Relaxed structures: NiVO4

A uniaxial stress strained NiVO4 along [010]. Positive strain is tensile. Indices refer to the conventional cell of the ordered crystal (C2/m). The atoms and the rest of the lattice relaxed, so that the only stress is the imposed one.

NiVO4 (C2/m), -1.5% uniaxial strain along [010], spin-polarized, relaxed in r2SCAN:
{"group": "C2/m", "cell": {"a": 11.533, "b": 3.616, "c": 6.579, "beta": 107.05}, "sites": [["Ni", "4i", 0.2049, 0, 0.314], ["O", "4i", 0.0502, 0, 0.346], ["O", "4i", 0.1338, 0.5, 0.6919], ["O", "4i", 0.1399, 0, 0.9995], ["O", "4i", 0.2399, 0.5, 0.3541], ["V", "4i", 0.1029, 0, 0.7419]]}

NiVO4 (C2/m), -1.5% uniaxial strain along [010], spin-polarized, relaxed in PBEsol (doubtful):
{"group": "C2/m", "cell": {"a": 11.623, "b": 3.648, "c": 6.339, "beta": 107.79}, "sites": [["Ni", "4i", 0.2042, 0, 0.3142], ["O", "4i", 0.0516, 0, 0.3539], ["O", "4i", 0.1349, 0.5, 0.6936], ["O", "4i", 0.1389, 0, 0.0044], ["O", "4i", 0.2385, 0.5, 0.3604], ["V", "4i", 0.1024, 0, 0.7329]]}

NiVO4 (C2/m), +1.5% uniaxial strain along [010], spin-polarized, relaxed in r2SCAN:
{"group": "C2/m", "cell": {"a": 11.476, "b": 3.727, "c": 6.436, "beta": 107.13}, "sites": [["Ni", "4i", 0.2067, 0, 0.3164], ["O", "4i", 0.0514, 0, 0.351], ["O", "4i", 0.1324, 0.5, 0.6928], ["O", "4i", 0.1402, 0, 0.0001], ["O", "4i", 0.2395, 0.5, 0.3538], ["V", "4i", 0.1035, 0, 0.7363]]}

NiVO4 (C2/m), +1.5% uniaxial strain along [010], spin-polarized, relaxed in PBEsol (doubtful):
{"group": "C2/m", "cell": {"a": 11.491, "b": 3.759, "c": 6.258, "beta": 107.5}, "sites": [["Ni", "4i", 0.2062, 0, 0.3158], ["O", "4i", 0.0524, 0, 0.354], ["O", "4i", 0.1326, 0.5, 0.693], ["O", "4i", 0.1423, 0, 0.0054], ["O", "4i", 0.2382, 0.5, 0.36], ["V", "4i", 0.1038, 0, 0.7305]]}

NiVO4 (C2/m), +3% uniaxial strain along [010], spin-polarized, relaxed in r2SCAN:
{"group": "C2/m", "cell": {"a": 11.426, "b": 3.782, "c": 6.402, "beta": 107.01}, "sites": [["Ni", "4i", 0.2074, 0, 0.3169], ["O", "4i", 0.0517, 0, 0.3518], ["O", "4i", 0.1319, 0.5, 0.6934], ["O", "4i", 0.1409, 0, 0.0002], ["O", "4i", 0.2396, 0.5, 0.3536], ["V", "4i", 0.1041, 0, 0.7352]]}

NiVO4 (C2/m), +3% uniaxial strain along [010], spin-polarized, relaxed in PBEsol (doubtful):
{"group": "C2/m", "cell": {"a": 11.431, "b": 3.814, "c": 6.212, "beta": 107.25}, "sites": [["Ni", "4i", 0.2073, 0, 0.316], ["O", "4i", 0.0528, 0, 0.3527], ["O", "4i", 0.1312, 0.5, 0.6919], ["O", "4i", 0.1457, 0, 0.0057], ["O", "4i", 0.238, 0.5, 0.3614], ["V", "4i", 0.1042, 0, 0.7289]]}

NiVO4 (C2/m), +3% uniaxial strain along [010], other dimensions held, spin-polarized, relaxed in r2SCAN:
{"group": "C2/m", "cell": {"a": 11.495, "b": 3.782, "c": 6.506, "beta": 107.05}, "sites": [["Ni", "4i", 0.207, 0, 0.3172], ["O", "4i", 0.0501, 0, 0.3477], ["O", "4i", 0.1329, 0.5, 0.6932], ["O", "4i", 0.1421, 0, 0.9989], ["O", "4i", 0.2406, 0.5, 0.355], ["V", "4i", 0.1045, 0, 0.7379]]}

NiVO4 (C2/m), +3% uniaxial strain along [010], other dimensions held, spin-polarized, relaxed in PBEsol (doubtful):
{"group": "C2/m", "cell": {"a": 11.554, "b": 3.814, "c": 6.298, "beta": 107.64}, "sites": [["Ni", "4i", 0.2064, 0, 0.3162], ["O", "4i", 0.0514, 0, 0.3517], ["O", "4i", 0.1333, 0.5, 0.6928], ["O", "4i", 0.1444, 0, 0.0045], ["O", "4i", 0.2391, 0.5, 0.362], ["V", "4i", 0.1044, 0, 0.7307]]}
